Relaxed structures: Sr2InTaO6

Biaxial strain was applied to Sr2InTaO6 in the (100) plane. Positive strain is tensile. Indices refer to the conventional cell of the ordered crystal (C2/m). The atoms and the rest of the lattice relaxed, so that the only stress is the imposed one.

Sr2InTaO6 (C2/m), +1% biaxial strain in the (100) plane, relaxed in PBE (GPAW):
{"group": "C2/m", "cell": {"a": 10.003, "b": 5.862, "c": 5.89, "beta": 125.81}, "sites": [["In", "2a", 0, 0, 0], ["O", "4i", 0.2396, 0.5, 0.819], ["O", "8j", 0.0428, 0.2597, 0.3055], ["Sr", "4i", 0.2494, 0, 0.7401], ["Ta", "2d", 0, 0.5, 0.5]]}

Sr2InTaO6 (C2/m), +2% biaxial strain in the (100) plane, relaxed in PBE (GPAW):
{"group": "C2/m", "cell": {"a": 9.996, "b": 5.92, "c": 5.949, "beta": 126.29}, "sites": [["In", "2a", 0, 0, 0], ["O", "4i", 0.2407, 0.5, 0.8208], ["O", "8j", 0.0425, 0.2608, 0.3064], ["Sr", "4i", 0.2494, 0, 0.7404], ["Ta", "2d", 0, 0.5, 0.5]]}

Sr2InTaO6 (C2/m), +3% biaxial strain in the (100) plane, relaxed in PBE (GPAW):
{"group": "C2/m", "cell": {"a": 9.991, "b": 5.978, "c": 6.007, "beta": 126.74}, "sites": [["In", "2a", 0, 0, 0], ["O", "4i", 0.2417, 0.5, 0.8227], ["O", "8j", 0.0425, 0.262, 0.3077], ["Sr", "4i", 0.2493, 0, 0.7403], ["Ta", "2d", 0, 0.5, 0.5]]}

Sr2InTaO6 (C2/m), +3% biaxial strain in the (100) plane, other dimensions held, relaxed in PBE (GPAW):
{"group": "C2/m", "cell": {"a": 10.114, "b": 5.978, "c": 6.007, "beta": 126.1}, "sites": [["In", "2a", 0, 0, 0], ["O", "4i", 0.2397, 0.5, 0.8166], ["O", "8j", 0.0414, 0.2615, 0.3062], ["Sr", "4i", 0.2489, 0, 0.7391], ["Ta", "2d", 0, 0.5, 0.5]]}
